Crystal record: MoAl5 (Amm2)

MoAl5 was modelled from TiAl5 (Amm2; itself made from Al by substitution) by replacing Ti by Mo.

How was it computed?
We optimised the atoms and lattice with plane-wave r2SCAN in our DFT code, keeping the symmetry. For comparison we relaxed it with the hybrid HSE06 (our DFT code).

Computing times, on virtual CPUs of a shared AMD EPYC server
Method | k-points | One run
r2SCAN (our DFT code) | 13×8×13 | 97 s on 1 CPU
r2SCAN (VASP) | 13×8×13 | not given
SCAN (VASP) | 13×8×13 | not given
HSE03 (our DFT code) | 11×7×11 | 48 s on 6 CPUs
HSE06 (our DFT code) | 11×7×11 | 56 s on 6 CPUs
PBEsol+DMFT (w2dynamics) | 12×8×12 | not given
One run is the wall time to compute the 6-atom cell from scratch, at fixed geometry with those k-points, plus any analysis of its bands, orbitals and charges, which differs between methods. DMFT's k-points and times are for primitive cells, which can have fewer atoms, and one run covers its bands and all the iterations of its loop.

The plasma energy is the unscreened one, from the bands' slopes on the Fermi surface, which was sampled on a fine grid of its own, and not on the k-mesh. It is not the plasmon's energy, which is shifted by transitions between bands. Among metals that have been measured, Drude fits to optical data mostly come within 10% of such values for simple and noble metals. They are up to about 40% lower for transition metals and their compounds, and lower still for strongly correlated ones. The mean over directions is a root mean square. The product ρλ of resistivity and mean free path follows from the Fermi surface alone, which was sampled on a fine grid of its own, and not on the k-mesh. It assumes one mean free path λ for all electrons, and gives neither ρ nor λ by itself. The smaller it is, the less resistivity a thin film's or wire's surfaces add. As a guide to real films it is rough: among metals that have been measured, fits to resistivity against thickness match it for some, and are larger for most, at times tenfold. The mean over directions is a harmonic one. HSE06 tends to make a metal's bands too wide and its moments too large, so a GGA is often nearer to measurement.

Where are the atoms?
The crystal is orthorhombic (Amm2). Its primitive cell in fractional coordinates:
a, b, c = 2.805, 4.606, 7.294 Å; α, β, γ = 90°, 101.09°, 90°
Al 0.5567 0.5 0.1133
Al 0.4472 0 0.8945
Al 0.1139 0 0.2278
Al 0.8852 0.5 0.7703
Al 0.7781 0 0.5563
Mo 0.2189 0.5 0.4378

What does the calculation predict?
Property | r2SCAN | HSE06
Formation energy (eV/atom) | −0.099 | −0.088
Volume per atom (Å³) | 15.41 | 15.47
Drude plasma energy (mean over directions), in eV | 5.76 | n/a
Resistivity times mean free path, ρλ (mean over directions), in 10⁻¹⁶ Ω m² | 11.6 | n/a

It has no band gap in r2SCAN, and the states at the Fermi level are mainly Al p and Mo d. It has none in HSE03 or HSE06 either. The force field EAM disagrees on the volume per atom, giving 17.11 Å³. Dynamical mean-field theory (PBEsol+DMFT in w2dynamics; U = 3.2 eV and J = 0.53 eV on Mo d) describes the paramagnet at 600 K. Such results depend on U and J. The paramagnet is a Fermi liquid. It has a mass enhancement of 1.1 and no large unscreened d moment.

What is known of its stability?
At 0 K, PBEsol in our DFT code finds an imaginary vibration in a supercell of 450 atoms, which may only come from too few k-points.